Monoclinic AuTlBr4 from first principles

The starting structure is a calculated one from the Open Quantum Materials Database.

VASP relaxed the cell in r2SCAN+rVV10, with PBE PAW potentials (Br, Au, Tl_d), a 450 eV cutoff, Gaussian smearing of 0.02 eV. That geometry also served for the hybrid HSE06 (VASP). A copy was also relaxed with rev-vdW-DF2 (VASP).

Computing times, on virtual CPUs of a shared Intel Xeon server
Method | k-points | One run
r2SCAN+rVV10 (VASP) | 4×4×6 | not given
rev-vdW-DF2 (VASP) | 4×4×6 | not given
SCAN (VASP) | 4×4×6 | not given
mTASK (VASP) | 4×4×6 | not given
PBE0 (PySCF) | 2×2×3 | 13 min on 1 CPU
HSE06 (VASP) | 2×2×4 | not given
RPA@r2SCAN (VASP) | n/a | not given
One run is the wall time to compute the 6-atom cell from scratch, at fixed geometry with those k-points, plus any analysis of its bands, orbitals and charges, which differs between methods. Semilocal runs correct the energies, forces and stresses of HSE06 (VASP) for a coarse k-mesh, and a single run's time leaves them out. The RPA's time for a cell covers about twenty starts of its program, on the primitive cell and several k-meshes, which count as one run.

Spin-orbit coupling is left out of the properties listed below, though the crystal holds Tl. The formation energy's elemental references include the Br2 molecule. The HSE06 k-mesh is coarse, which can put its gap about 0.05 eV off.

The crystal is monoclinic (C2/m). Its primitive cell in extended XYZ format, in Å:
6
Lattice="3.8615 -6.4303 0.262 3.8615 6.4303 0.262 -1.6715 0 3.8194" pbc="T T T"
Br 5.008 -1.741 1.554
Br 1.043 1.741 2.789
Br 1.043 -1.741 2.789
Br 5.008 1.741 1.554
Au 3.862 0 0.262
Tl 0 0 0

Tl has 8 Br at 3.39 to 3.45 Å; Au has 4 Br at 2.45 Å.

Band gap (eV): r2SCAN+rVV10 gives 0.92, HSE06 gives 1.52, rev-vdW-DF2 gives 0.71
Formation energy (eV/atom): r2SCAN+rVV10 gives −0.668, rev-vdW-DF2 gives −0.615
Volume per atom (Å³): r2SCAN+rVV10 gives 32.55, rev-vdW-DF2 gives 32.84
Harmonic-mean electron mass (m_e): r2SCAN+rVV10 gives 0.641, HSE06 gives 0.585, rev-vdW-DF2 gives 0.640

In r2SCAN+rVV10 the valence edge is mainly Br p; the conduction edge is mainly Br p and Au d. PBE0 typically makes a semiconductor's gap 0.5 eV too wide. The hybrid PBE0 in the program PySCF disagrees on the band gap, giving 2.45 eV.

The RPA's numerical error is about 5 meV per atom in a crystal with a clear gap and 15 in one without, or at times three times that, so it doesn't resolve smaller differences. In RPA@r2SCAN (VASP), at the r2SCAN+rVV10 geometry, this crystal's formation energy from the elements is −0.550 eV/atom.